Computed properties of TiCrMn (I4mm)

TiCrMn was modelled from TiWMn (I4mm) by replacing W by Cr.

How was it computed?
Our DFT code relaxed the cell in r2SCAN, with our DFT code's soft PAW datasets, plane waves to 500 eV, Gaussian smearing of 0.1 eV. A copy was also relaxed with the hybrid HSE06 (our DFT code) and PBEsol (Quantum ESPRESSO).

Computing times, on virtual CPUs of a shared AMD EPYC server
Method | k-points | One run
r2SCAN (our DFT code) | 12×12×12 | 30 s on 1 CPU
r2SCAN (GPAW) | 12×12×12 | not given
PBEsol (Quantum ESPRESSO) | 12×12×12 | not given
SCAN (VASP) | 12×12×12 | not given
SCAN+rVV10 (VASP) | 12×12×12 | not given
HSE06 (our DFT code) | 10×10×10 | 36 s on 4 CPUs
RPA@r2SCAN (VASP) | n/a | not given
PBEsol+DMFT (w2dynamics) | 18×18×18 | not given
One run is the wall time to compute the 3-atom cell from scratch, at fixed geometry with those k-points, plus any analysis of its bands, orbitals and charges, which differs between methods. The RPA's time for a cell covers about twenty starts of its program, on the primitive cell and several k-meshes, which count as one run. DMFT's k-points and times are for primitive cells, which can have fewer atoms, and one run covers its bands and all the iterations of its loop.

The properties listed below are for a state with no moment on Cr or Mn. The formation energy's elemental references include antiferromagnetic fcc Mn. HSE06 tends to make a metal's bands too wide and its moments too large, so a GGA is often nearer to measurement. The density of states is a broadened average over interpolated bands, and can be 20% or more from the value at the Fermi level itself. A review of the runs doubts the formation energy from SCAN (VASP), as the reference from which the result counts may be unsound.

Where are the atoms?
data_TiCrMn
_symmetry_space_group_name_H-M 'I4mm'
_symmetry_Int_Tables_number 107
_cell_length_a 2.883
_cell_length_b 2.883
_cell_length_c 9.012
_cell_angle_alpha 90
_cell_angle_beta 90
_cell_angle_gamma 90
loop_
_atom_site_label
_atom_site_fract_x
_atom_site_fract_y
_atom_site_fract_z
Ti1 0 0 0.0058
Mn1 0 0 0.3313
Cr1 0 0 0.6869

What does the calculation predict?
Formation energy (eV/atom): r2SCAN gives 0.075, HSE06 gives 0.789, PBEsol gives −0.163
Volume per atom (Å³): r2SCAN gives 12.48, HSE06 gives 12.33, PBEsol gives 12.21
Bulk modulus (GPa): HSE06 gives 226
Density of states within 0.4 eV of E_F (states/eV per atom): r2SCAN gives 0.59, HSE06 gives 0.46, PBEsol gives 0.63
Shear modulus (GPa): HSE06 gives 125
Debye temperature from elasticity (K): HSE06 gives 607

It has no band gap in r2SCAN, and the states at the Fermi level are mainly Cr d and Mn d. It has none in HSE06 either. Dynamical mean-field theory (PBEsol+DMFT in w2dynamics; U = 4.5 eV and J = 0.7 eV on Cr d; U = 6 eV and J = 0.76 eV on Mn d; U = 3.7 eV and J = 0.57 eV on Ti d) describes the paramagnet at 600 K. Such results depend on U and J. The paramagnet is a Fermi liquid. It has a mass enhancement of 1.2 and no large unscreened d moment.

What is known of its stability?
At 0 K, HSE06 finds no imaginary vibration at the zone centre. In r2SCAN it is unstable against its elements. The RPA's numerical error is about 5 meV per atom in a crystal with a clear gap and 15 in one without, or at times three times that, so it doesn't resolve smaller differences. Its formation energies count from magnetic elements whose own energies can be 0.1 to 0.2 eV per atom off. In RPA@r2SCAN (VASP), at the r2SCAN geometry, this crystal's formation energy from the elements is −0.137 eV/atom.